Relaxed structures: Sc3TaNb2C6

Films of Sc3TaNb2C6 with (010) faces were cut to different thicknesses. Each has the bulk's composition, and bare surfaces. Indices refer to the conventional cell of the ordered crystal (C2/m). On the hexagonal axes of the simpler crystal in which Nb and Ta aren't told apart, (010) is of the type {11-20}. The in-plane lattice was held at the bulk's, and all atoms relaxed.

Sc3TaNb2C6 (C2/m), relaxed in PBEsol:
{"group": "C2/m", "cell": {"a": 5.496, "b": 9.519, "c": 5.568, "beta": 109.23}, "sites": [["C", "4i", 0.2465, 0, 0.7364], ["C", "8j", 0.245, 0.3339, 0.7364], ["Nb", "4h", 0, 0.1666, 0.5], ["Sc", "2a", 0, 0, 0], ["Sc", "4g", 0, 0.333, 0], ["Ta", "2d", 0, 0.5, 0.5]]}

The (010) surface of Sc3TaNb2C6 (C2/m), 4.8 Å film, relaxed in r2SCAN:
12
Lattice="5.6147 0.0003 0 -1.8253 5.2316 0 0 0 16.1801" pbc="T T F"
Sc 0 0 6.538
C 3.581 1.324 6.521
C 0.209 3.908 6.521
Nb 1.895 2.616 6.659
Ta 2.807 0 8.09
C 0.988 1.315 8.09
Sc -0.913 2.616 8.09
C 2.802 3.917 8.09
Nb 1.895 2.616 9.521
Sc 0 0 9.642
C 3.581 1.324 9.659
C 0.209 3.908 9.659

The (010) surface of Sc3TaNb2C6 (C2/m), 4.8 Å film, relaxed in PBEsol:
12
Lattice="5.5677 0 0 -1.8103 5.1891 0 0 0 16.1801" pbc="T T F"
Sc 0 0 6.546
C 3.56 1.315 6.529
C 0.197 3.874 6.529
Nb 1.879 2.595 6.659
Ta 2.784 0 8.09
C 0.98 1.31 8.09
Sc -0.905 2.595 8.09
C 2.778 3.879 8.09
Nb 1.879 2.595 9.521
Sc 0 0 9.634
C 3.56 1.315 9.651
C 0.197 3.874 9.651

The (010) surface of Sc3TaNb2C6 (C2/m), 9.5 Å film, relaxed in r2SCAN:
24
Lattice="5.6147 0.0003 0 -1.8253 5.2316 0 0 0 20.9398" pbc="T T F"
Sc 0 0 6.498
C 3.577 1.348 6.534
C 0.212 3.884 6.534
Nb 1.895 2.616 6.708
Ta 2.807 0 7.936
C 0.992 1.314 7.994
Sc -0.913 2.616 8.042
C 2.798 3.918 7.994
Sc 0 0 9.668
C 3.682 1.275 9.707
C 0.108 3.957 9.707
Nb 1.895 2.616 9.814
Nb 2.807 0 11.126
C 1.02 1.341 11.233
C 2.769 3.891 11.233
Sc -0.913 2.616 11.272
Sc 0 0 12.898
C 3.71 1.302 12.946
C 0.079 3.93 12.946
Ta 1.895 2.616 13.004
Nb 2.807 0 14.231
C 1.125 1.269 14.405
Sc -0.913 2.616 14.442
C 2.664 3.963 14.405

The (010) surface of Sc3TaNb2C6 (C2/m), 9.5 Å film, relaxed in PBEsol:
24
Lattice="5.5677 0 0 -1.8103 5.1891 0 0 0 20.9398" pbc="T T F"
Sc 0 0 6.534
C 3.558 1.333 6.554
C 0.199 3.856 6.554
Nb 1.879 2.595 6.734
Ta 2.784 0 7.994
C 0.982 1.309 8.034
C 2.776 3.88 8.034
Sc -0.905 2.595 8.072
Sc 0 0 9.677
C 3.657 1.264 9.696
C 0.1 3.925 9.696
Nb 1.879 2.595 9.794
Nb 2.784 0 11.146
C 1.005 1.33 11.243
C 2.752 3.859 11.243
Sc -0.905 2.595 11.263
Sc 0 0 12.868
C 3.681 1.286 12.906
Ta 1.879 2.595 12.945
C 0.077 3.903 12.906
Nb 2.784 0 14.206
C 1.105 1.262 14.386
Sc -0.905 2.595 14.405
C 2.653 3.927 14.386

The (010) surface of Sc3TaNb2C6 (C2/m), 14.3 Å film, relaxed in r2SCAN:
36
Lattice="5.6147 0.0003 0 -1.8253 5.2316 0 0 0 25.6994" pbc="T T F"
Sc 0 0 6.474
C 3.571 1.337 6.486
C 0.219 3.895 6.486
Nb 1.895 2.616 6.682
Ta 2.807 0 7.972
C 0.995 1.318 7.988
Sc -0.913 2.616 8.033
C 2.795 3.914 7.988
Sc 0 0 9.649
C 3.681 1.279 9.645
C 0.108 3.953 9.645
Nb 1.895 2.616 9.753
Nb 2.807 0 11.238
C 1.021 1.344 11.241
C 2.769 3.888 11.241
Sc -0.913 2.616 11.251
Sc 0 0 12.85
C 3.682 1.29 12.85
Ta 1.895 2.616 12.85
C 0.108 3.942 12.85
Sc -0.913 2.616 14.449
Nb 2.807 0 14.461
C 1.021 1.344 14.458
C 2.769 3.888 14.458
Nb 1.895 2.616 15.947
Sc 0 0 16.05
C 3.681 1.279 16.054
C 0.108 3.953 16.054
Ta 2.807 0 17.727
C 0.995 1.318 17.712
Sc -0.913 2.616 17.666
C 2.795 3.914 17.712
Nb 1.895 2.616 19.017
Sc 0 0 19.225
C 3.571 1.337 19.213
C 0.219 3.895 19.213

The (010) surface of Sc3TaNb2C6 (C2/m), 14.3 Å film, relaxed in PBEsol:
36
Lattice="5.5677 0 0 -1.8103 5.1891 0 0 0 25.6994" pbc="T T F"
Sc 0 0 6.524
C 3.551 1.325 6.529
C 0.206 3.865 6.529
Nb 1.879 2.595 6.724
Ta 2.784 0 8.035
C 0.983 1.31 8.037
C 2.774 3.879 8.037
Sc -0.905 2.595 8.075
Sc 0 0 9.678
C 3.657 1.27 9.667
C 0.101 3.919 9.667
Nb 1.879 2.595 9.766
Nb 2.784 0 11.258
C 1.004 1.328 11.257
Sc -0.905 2.595 11.263
C 2.753 3.861 11.257
Sc 0 0 12.85
C 3.657 1.279 12.85
Ta 1.879 2.595 12.85
C 0.1 3.91 12.85
Nb 2.784 0 14.442
C 1.004 1.328 14.443
Sc -0.905 2.595 14.436
C 2.753 3.861 14.443
Nb 1.879 2.595 15.934
Sc 0 0 16.021
C 3.657 1.27 16.032
C 0.101 3.919 16.032
Sc -0.905 2.595 17.624
Ta 2.784 0 17.664
C 0.983 1.31 17.662
C 2.774 3.879 17.662
Nb 1.879 2.595 18.975
Sc 0 0 19.176
C 3.551 1.325 19.17
C 0.206 3.865 19.17
